Relaxed structures: Cu2NiSn

In Cu2NiSn, every Ni atom was replaced by Co, Pd or Au. Each began in the structure of Cu2NiSn, and the atoms and the lattice relaxed within its symmetry.

Cu2PdSn (F-43m), held on the lattice of Cu2NiSn, relaxed in PBEsol (GPAW):
{"group": "F-43m", "cell": {"a": 5.97}, "sites": [["Cu", "4b", 0, 0, 0.5], ["Cu", "4c", 0.25, 0.25, 0.25], ["Pd", "4d", 0.25, 0.25, 0.75], ["Sn", "4a", 0, 0, 0]]}
